Relaxed structures: MgZn4O5

In MgZn4O5, every O atom was replaced by Se or Te. Each began in the structure of MgZn4O5, and the atoms and the lattice relaxed within its symmetry.

MgZn4O5 (I-4m2), relaxed in vdW-DF2 (VASP):
{"group": "I-4m2", "cell": {"a": 3.324, "c": 23.348}, "sites": [["Mg", "2b", 0, 0, 0.5], ["O", "2d", 0, 0.5, 0.75], ["O", "4f", 0, 0.5, 0.1491], ["O", "4f", 0, 0.5, 0.5476], ["Zn", "4e", 0, 0, 0.0985], ["Zn", "4e", 0, 0, 0.3005]]}

MgZn4O5 (I-4m2), relaxed in PBEsol+U (VASP):
{"group": "I-4m2", "cell": {"a": 3.141, "c": 22.026}, "sites": [["Mg", "2b", 0, 0, 0.5], ["O", "2d", 0, 0.5, 0.75], ["O", "4f", 0, 0.5, 0.1517], ["O", "4f", 0, 0.5, 0.5529], ["Zn", "4e", 0, 0, 0.1025], ["Zn", "4e", 0, 0, 0.2992]]}

MgZn4O5 (I-4m2), relaxed in HSE06 (our DFT code):
{"group": "I-4m2", "cell": {"a": 3.236, "c": 22.746}, "sites": [["Mg", "2b", 0, 0, 0.5], ["O", "2d", 0, 0.5, 0.75], ["O", "4f", 0, 0.5, 0.1497], ["O", "4f", 0, 0.5, 0.5491], ["Zn", "4e", 0, 0, 0.0996], ["Zn", "4e", 0, 0, 0.3001]]}

MgZn4O5 (I-4m2), relaxed in PBE0-1/3+SOC (our DFT code):
{"group": "I-4m2", "cell": {"a": 3.224, "c": 22.673}, "sites": [["Mg", "2b", 0, 0, 0.5], ["O", "2d", 0, 0.5, 0.75], ["O", "4f", 0, 0.5, 0.1498], ["O", "4f", 0, 0.5, 0.5492], ["Zn", "4e", 0, 0, 0.0996], ["Zn", "4e", 0, 0, 0.3001]]}

MgZn4Se5 (I-4m2), relaxed in PBEsol (our DFT code):
{"group": "I-4m2", "cell": {"a": 4.02, "c": 28.562}, "sites": [["Mg", "2b", 0, 0, 0.5], ["Se", "2d", 0, 0.5, 0.75], ["Se", "4f", 0, 0.5, 0.1525], ["Se", "4f", 0, 0.5, 0.5549], ["Zn", "4e", 0, 0, 0.1037], ["Zn", "4e", 0, 0, 0.2988]]}

MgZn4Se5 (I-4m2), relaxed in r2SCAN+D4 (our DFT code):
{"group": "I-4m2", "cell": {"a": 4.026, "c": 28.574}, "sites": [["Mg", "2b", 0, 0, 0.5], ["Se", "2d", 0, 0.5, 0.75], ["Se", "4f", 0, 0.5, 0.1523], ["Se", "4f", 0, 0.5, 0.5543], ["Zn", "4e", 0, 0, 0.1034], ["Zn", "4e", 0, 0, 0.2989]]}

MgZn4Te5 (I-4m2), relaxed in vdW-DF2 (VASP):
{"group": "I-4m2", "cell": {"a": 4.535, "c": 32.067}, "sites": [["Mg", "2b", 0, 0, 0.5], ["Te", "2d", 0, 0.5, 0.75], ["Te", "4f", 0, 0.5, 0.1516], ["Te", "4f", 0, 0.5, 0.5529], ["Zn", "4e", 0, 0, 0.1023], ["Zn", "4e", 0, 0, 0.2992]]}

MgZn4Te5 (I-4m2), relaxed in PBEsol+U (VASP):
{"group": "I-4m2", "cell": {"a": 4.307, "c": 30.715}, "sites": [["Mg", "2b", 0, 0, 0.5], ["Te", "2d", 0, 0.5, 0.75], ["Te", "4f", 0, 0.5, 0.1531], ["Te", "4f", 0, 0.5, 0.5563], ["Zn", "4e", 0, 0, 0.1047], ["Zn", "4e", 0, 0, 0.2984]]}

MgZn4Te5 (I-4m2), relaxed in r2SCAN+D4 (our DFT code):
{"group": "I-4m2", "cell": {"a": 4.346, "c": 30.922}, "sites": [["Mg", "2b", 0, 0, 0.5], ["Te", "2d", 0, 0.5, 0.75], ["Te", "4f", 0, 0.5, 0.1527], ["Te", "4f", 0, 0.5, 0.5551], ["Zn", "4e", 0, 0, 0.1039], ["Zn", "4e", 0, 0, 0.2987]]}

MgZn4Te5 (I-4m2), relaxed in PBE0-1/3+SOC (our DFT code):
{"group": "I-4m2", "cell": {"a": 4.369, "c": 31.129}, "sites": [["Mg", "2b", 0, 0, 0.5], ["Te", "2d", 0, 0.5, 0.75], ["Te", "4f", 0, 0.5, 0.1524], ["Te", "4f", 0, 0.5, 0.5546], ["Zn", "4e", 0, 0, 0.1035], ["Zn", "4e", 0, 0, 0.2988]]}
